Computed properties of Au2CuInSn (P3m1)

This crystal was derived from Au2CuInSb (P3m1; itself made from Au3In2 by substitution) by replacing Sb by Sn.

How was it computed?
Structure relaxed by r2SCAN in the program VASP. Relaxed separately: PBE (VASP) and the machine-learned potential PET-OMAD-S.

Computing times, on virtual CPUs of a shared server
Method | k-points | One run
r2SCAN (VASP) | 10×10×7 | 3.4 min on 4 CPUs
PBE (VASP) | 10×10×7 | 2.9 min on 1 CPU
SCAN (VASP) | 10×10×7 | 9.3 min on 2 CPUs
PET-OMAD-S | n/a | under 1 s on 1 CPU
One run is the wall time to compute the 5-atom cell from scratch, at fixed geometry with those k-points, plus any analysis of its bands, orbitals and charges, which differs between methods.

A machine-learned potential finds that this structure, once disturbed, distorts and gains at least 6 meV per atom. The density of states is a broadened average over interpolated bands, and can be 20% or more from the value at the Fermi level itself.

Where are the atoms?
The crystal is trigonal (P3m1). Its primitive cell in fractional coordinates:
a, b, c = 4.537, 4.537, 5.589 Å; α, β, γ = 90°, 90°, 120°
Cu 0 0 0.3604
In 0.6667 0.3333 0.5135
Sn 0 0 0.851
Au 0.6667 0.3333 0.012
Au 0.3333 0.6667 0.2631

What does the calculation predict?
Property | r2SCAN | PBE | PET-OMAD-S
Formation energy (eV/atom) | −0.075 | −0.079 | −0.097
Volume per atom (Å³) | 19.93 | 20.69 | 19.37
Bulk modulus (GPa) | n/a | n/a | 91
Density of states at E_F (states/eV per atom) | 0.30 | 0.34 | n/a

It has no band gap in r2SCAN.

What is known of its stability?
At 0 K, PET-OMAD-S finds no imaginary vibration in a supercell of 40 atoms.